Relaxed structures: Si6GeCSn4

Biaxial strain was applied to Si6GeCSn4 in the (001) plane. Positive strain is tensile. Indices refer to the conventional cell of the ordered crystal (C2). The atoms and the rest of the lattice relaxed, so that the only stress is the imposed one.

Si6GeCSn4 (C2), relaxed in HISS:
{"group": "C2", "cell": {"a": 5.61, "b": 16.958, "c": 5.61, "beta": 90.43}, "sites": [["C", "2a", 0, 0.4944, 0], ["Ge", "2b", 0, 0.9923, 0.5], ["Si", "2a", 0, 0.1722, 0], ["Si", "2b", 0, 0.6652, 0.5], ["Si", "4c", 0.2093, 0.4302, 0.2069], ["Si", "4c", 0.2482, 0.7444, 0.2668], ["Sn", "2a", 0, 0.8359, 0], ["Sn", "2b", 0, 0.341, 0.5], ["Sn", "4c", 0.2276, 0.5749, 0.7781]]}

Si6GeCSn4 (C2), -1.2% biaxial strain in the (001) plane, relaxed in r2SCAN:
{"group": "C2", "cell": {"a": 5.583, "b": 16.872, "c": 5.706, "beta": 90.29}, "sites": [["C", "2a", 0, 0.4943, 0], ["Ge", "2b", 0, 0.9906, 0.5], ["Si", "2a", 0, 0.1731, 0], ["Si", "2b", 0, 0.6651, 0.5], ["Si", "4c", 0.2084, 0.4304, 0.2057], ["Si", "4c", 0.2481, 0.7443, 0.2673], ["Sn", "2a", 0, 0.8356, 0], ["Sn", "2b", 0, 0.3418, 0.5], ["Sn", "4c", 0.2299, 0.575, 0.7768]]}

Si6GeCSn4 (C2), -1.2% biaxial strain in the (001) plane, relaxed in PBEsol:
{"group": "C2", "cell": {"a": 5.565, "b": 16.798, "c": 5.697, "beta": 90.1}, "sites": [["C", "2a", 0, 0.4951, 0], ["Ge", "2b", 0, 0.988, 0.5], ["Si", "2a", 0, 0.1738, 0], ["Si", "2b", 0, 0.6642, 0.5], ["Si", "4c", 0.2066, 0.4313, 0.2032], ["Si", "4c", 0.2474, 0.7444, 0.2687], ["Sn", "2a", 0, 0.8358, 0], ["Sn", "2b", 0, 0.3426, 0.5], ["Sn", "4c", 0.232, 0.5746, 0.7772]]}

Si6GeCSn4 (C2), -1.2% biaxial strain in the (001) plane, relaxed in HSE06:
{"group": "C2", "cell": {"a": 5.572, "b": 16.829, "c": 5.695, "beta": 90.41}, "sites": [["C", "2a", 0, 0.4945, 0], ["Ge", "2b", 0, 0.9913, 0.5], ["Si", "2a", 0, 0.1731, 0], ["Si", "2b", 0, 0.6648, 0.5], ["Si", "4c", 0.2085, 0.4303, 0.2056], ["Si", "4c", 0.2481, 0.7443, 0.2679], ["Sn", "2a", 0, 0.8354, 0], ["Sn", "2b", 0, 0.3418, 0.5], ["Sn", "4c", 0.2287, 0.5749, 0.7782]]}

Si6GeCSn4 (C2), -1.2% biaxial strain in the (001) plane, relaxed in HISS:
{"group": "C2", "cell": {"a": 5.543, "b": 16.753, "c": 5.663, "beta": 90.47}, "sites": [["C", "2a", 0, 0.4945, 0], ["Ge", "2b", 0, 0.9921, 0.5], ["Si", "2a", 0, 0.1726, 0], ["Si", "2b", 0, 0.665, 0.5], ["Si", "4c", 0.2095, 0.4302, 0.2067], ["Si", "4c", 0.2484, 0.7444, 0.2673], ["Sn", "2a", 0, 0.8355, 0], ["Sn", "2b", 0, 0.3416, 0.5], ["Sn", "4c", 0.2278, 0.5748, 0.7782]]}

Si6GeCSn4 (C2), +1.2% biaxial strain in the (001) plane, relaxed in r2SCAN:
{"group": "C2", "cell": {"a": 5.718, "b": 17.281, "c": 5.592, "beta": 90.3}, "sites": [["C", "2a", 0, 0.4941, 0], ["Ge", "2b", 0, 0.9913, 0.5], ["Si", "2a", 0, 0.1724, 0], ["Si", "2b", 0, 0.6658, 0.5], ["Si", "4c", 0.2083, 0.4303, 0.206], ["Si", "4c", 0.2481, 0.7443, 0.2664], ["Sn", "2a", 0, 0.8363, 0], ["Sn", "2b", 0, 0.3407, 0.5], ["Sn", "4c", 0.2292, 0.5751, 0.7767]]}

Si6GeCSn4 (C2), +1.2% biaxial strain in the (001) plane, relaxed in PBEsol:
{"group": "C2", "cell": {"a": 5.7, "b": 17.206, "c": 5.569, "beta": 90.17}, "sites": [["C", "2a", 0, 0.4948, 0], ["Ge", "2b", 0, 0.9892, 0.5], ["Si", "2a", 0, 0.1729, 0], ["Si", "2b", 0, 0.6651, 0.5], ["Si", "4c", 0.2067, 0.431, 0.2036], ["Si", "4c", 0.2477, 0.7443, 0.2675], ["Sn", "2a", 0, 0.8366, 0], ["Sn", "2b", 0, 0.3413, 0.5], ["Sn", "4c", 0.2306, 0.5747, 0.7772]]}

Si6GeCSn4 (C2), +1.2% biaxial strain in the (001) plane, relaxed in HSE06:
{"group": "C2", "cell": {"a": 5.707, "b": 17.238, "c": 5.584, "beta": 90.4}, "sites": [["C", "2a", 0, 0.4943, 0], ["Ge", "2b", 0, 0.9919, 0.5], ["Si", "2a", 0, 0.1723, 0], ["Si", "2b", 0, 0.6655, 0.5], ["Si", "4c", 0.2083, 0.4302, 0.2058], ["Si", "4c", 0.248, 0.7444, 0.2669], ["Sn", "2a", 0, 0.8361, 0], ["Sn", "2b", 0, 0.3407, 0.5], ["Sn", "4c", 0.228, 0.575, 0.778]]}

Si6GeCSn4 (C2), +1.2% biaxial strain in the (001) plane, relaxed in HISS:
{"group": "C2", "cell": {"a": 5.677, "b": 17.16, "c": 5.556, "beta": 90.44}, "sites": [["C", "2a", 0, 0.4943, 0], ["Ge", "2b", 0, 0.9925, 0.5], ["Si", "2a", 0, 0.1718, 0], ["Si", "2b", 0, 0.6655, 0.5], ["Si", "4c", 0.2092, 0.4301, 0.2069], ["Si", "4c", 0.2482, 0.7445, 0.2665], ["Sn", "2a", 0, 0.8361, 0], ["Sn", "2b", 0, 0.3406, 0.5], ["Sn", "4c", 0.2274, 0.5749, 0.7781]]}

Si6GeCSn4 (C2), +2.4% biaxial strain in the (001) plane, relaxed in r2SCAN:
{"group": "C2", "cell": {"a": 5.786, "b": 17.486, "c": 5.534, "beta": 90.29}, "sites": [["C", "2a", 0, 0.494, 0], ["Ge", "2b", 0, 0.9915, 0.5], ["Si", "2a", 0, 0.1721, 0], ["Si", "2b", 0, 0.6661, 0.5], ["Si", "4c", 0.2081, 0.4303, 0.2058], ["Si", "4c", 0.2481, 0.7443, 0.2659], ["Sn", "2a", 0, 0.8367, 0], ["Sn", "2b", 0, 0.3402, 0.5], ["Sn", "4c", 0.229, 0.5751, 0.7766]]}

Si6GeCSn4 (C2), +2.4% biaxial strain in the (001) plane, relaxed in PBEsol:
{"group": "C2", "cell": {"a": 5.767, "b": 17.41, "c": 5.503, "beta": 90.18}, "sites": [["C", "2a", 0, 0.4946, 0], ["Ge", "2b", 0, 0.9895, 0.5], ["Si", "2a", 0, 0.1725, 0], ["Si", "2b", 0, 0.6655, 0.5], ["Si", "4c", 0.2066, 0.431, 0.2036], ["Si", "4c", 0.2476, 0.7443, 0.2668], ["Sn", "2a", 0, 0.837, 0], ["Sn", "2b", 0, 0.3407, 0.5], ["Sn", "4c", 0.2301, 0.5747, 0.7773]]}

Si6GeCSn4 (C2), +2.4% biaxial strain in the (001) plane, relaxed in HSE06:
{"group": "C2", "cell": {"a": 5.775, "b": 17.443, "c": 5.527, "beta": 90.38}, "sites": [["C", "2a", 0, 0.4942, 0], ["Ge", "2b", 0, 0.9921, 0.5], ["Si", "2a", 0, 0.172, 0], ["Si", "2b", 0, 0.6658, 0.5], ["Si", "4c", 0.2081, 0.4301, 0.2057], ["Si", "4c", 0.248, 0.7444, 0.2665], ["Sn", "2a", 0, 0.8365, 0], ["Sn", "2b", 0, 0.3403, 0.5], ["Sn", "4c", 0.2278, 0.5751, 0.7779]]}

Si6GeCSn4 (C2), +2.4% biaxial strain in the (001) plane, relaxed in HISS:
{"group": "C2", "cell": {"a": 5.745, "b": 17.363, "c": 5.502, "beta": 90.42}, "sites": [["C", "2a", 0, 0.4942, 0], ["Ge", "2b", 0, 0.9927, 0.5], ["Si", "2a", 0, 0.1715, 0], ["Si", "2b", 0, 0.6658, 0.5], ["Si", "4c", 0.2091, 0.43, 0.2068], ["Si", "4c", 0.2482, 0.7445, 0.2662], ["Sn", "2a", 0, 0.8364, 0], ["Sn", "2b", 0, 0.3402, 0.5], ["Sn", "4c", 0.2272, 0.575, 0.778]]}

Si6GeCSn4 (C2), +2.4% biaxial strain in the (001) plane, other dimensions held, relaxed in r2SCAN:
{"group": "C2", "cell": {"a": 5.786, "b": 17.486, "c": 5.649, "beta": 90.31}, "sites": [["C", "2a", 0, 0.4939, 0], ["Ge", "2b", 0, 0.9919, 0.5], ["Si", "2a", 0, 0.1719, 0], ["Si", "2b", 0, 0.666, 0.5], ["Si", "4c", 0.2078, 0.4301, 0.2059], ["Si", "4c", 0.2481, 0.7444, 0.266], ["Sn", "2a", 0, 0.8364, 0], ["Sn", "2b", 0, 0.3405, 0.5], ["Sn", "4c", 0.2285, 0.5752, 0.7764]]}

Si6GeCSn4 (C2), +2.4% biaxial strain in the (001) plane, other dimensions held, relaxed in PBEsol:
{"group": "C2", "cell": {"a": 5.767, "b": 17.41, "c": 5.633, "beta": 90.16}, "sites": [["C", "2a", 0, 0.4944, 0], ["Ge", "2b", 0, 0.99, 0.5], ["Si", "2a", 0, 0.1723, 0], ["Si", "2b", 0, 0.6655, 0.5], ["Si", "4c", 0.2062, 0.4309, 0.2036], ["Si", "4c", 0.248, 0.7444, 0.2669], ["Sn", "2a", 0, 0.8367, 0], ["Sn", "2b", 0, 0.3411, 0.5], ["Sn", "4c", 0.2293, 0.5747, 0.7769]]}

Si6GeCSn4 (C2), +2.4% biaxial strain in the (001) plane, other dimensions held, relaxed in HSE06:
{"group": "C2", "cell": {"a": 5.775, "b": 17.443, "c": 5.639, "beta": 90.38}, "sites": [["C", "2a", 0, 0.4941, 0], ["Ge", "2b", 0, 0.9925, 0.5], ["Si", "2a", 0, 0.1718, 0], ["Si", "2b", 0, 0.6658, 0.5], ["Si", "4c", 0.2078, 0.43, 0.2058], ["Si", "4c", 0.248, 0.7445, 0.2665], ["Sn", "2a", 0, 0.8363, 0], ["Sn", "2b", 0, 0.3405, 0.5], ["Sn", "4c", 0.2273, 0.5751, 0.7777]]}

Si6GeCSn4 (C2), +2.4% biaxial strain in the (001) plane, other dimensions held, relaxed in HISS:
{"group": "C2", "cell": {"a": 5.745, "b": 17.363, "c": 5.61, "beta": 90.46}, "sites": [["C", "2a", 0, 0.4941, 0], ["Ge", "2b", 0, 0.9931, 0.5], ["Si", "2a", 0, 0.1714, 0], ["Si", "2b", 0, 0.6657, 0.5], ["Si", "4c", 0.2089, 0.4299, 0.2069], ["Si", "4c", 0.2482, 0.7446, 0.2662], ["Sn", "2a", 0, 0.8363, 0], ["Sn", "2b", 0, 0.3404, 0.5], ["Sn", "4c", 0.2268, 0.575, 0.7778]]}
